Crystal record: SrCoAl4 (Cmcm)

The starting structure is that of NdNiAl4 (Cmcm), with Ni replaced by Co, and Nd replaced by Sr.

VASP relaxed the atoms and the lattice in PBE, with PBE PAW potentials (Al, Co, Sr_sv), a 520 eV cutoff, Gaussian smearing of 0.1 eV and 6×4×6 k-points along the computed cell's own vectors. The spins are collinear and spin–orbit coupling is left out, so no moment has an orbital part. An atom's moment is the part within a sphere round it, so the atoms' moments needn't add up to the cell's.

Computing times, on virtual CPUs of a shared Intel Xeon server
Method | k-points | Work | Runs | Total CPU time
PBE (VASP) | 6×4×6 | 1 cell of 12 atoms, relaxed | 6 | 3 h
A total includes any relaxation, mostly from another method's geometry, and further runs for band edges, spin states, other properties or references, whose cells and meshes can differ.

The PBE formation energy is against the pure elements, each relaxed by the same method, and has no fitted corrections. In a test on known compounds, such values lay typically 0.05 eV per atom from measured enthalpies, and over 0.18 in one case of ten. It doesn't show whether the crystal is stable against other compounds.

Net spin moment of the 12-atom cell: PBE gives 0.00 μB
Formation energy: PBE gives −0.279 eV/atom
Volume: PBE gives 18.95 Å³ per atom

In PBE the state given has no atom with a moment of 0.1 μB or more, and no gap or one of under 0.1 eV. Its spins started with sizes of 2.5 μB on Co. The crystal was first relaxed from a start with parallel spins, and two other patterns of signs were then tried at that geometry. Both ended with much the same moments as the first. An order that wasn't tried may lie lower. The relaxation kept the symmetry of the atoms and their starting spins. Any distortions of under 0.02 Å were then averaged out.

The crystal is orthorhombic, Cmcm (No. 63), with a = 4.088 Å, b = 16.410 Å, c = 6.780 Å. These and the sites are of the conventional cell, and the computed one has 12 atoms.

Element | Site | Position | Spin moment in PBE (μB)
Al | 4b | 0, 1/2, 0 | 0.00
Al | 4c | 0, 0.0845, 3/4 | 0.00
Al | 8f | 0, 0.3044, 0.0569 | 0.00
Co | 4c | 0, 0.2262, 3/4 | 0.00
Sr | 4c | 0, 0.1175, 1/4 | 0.00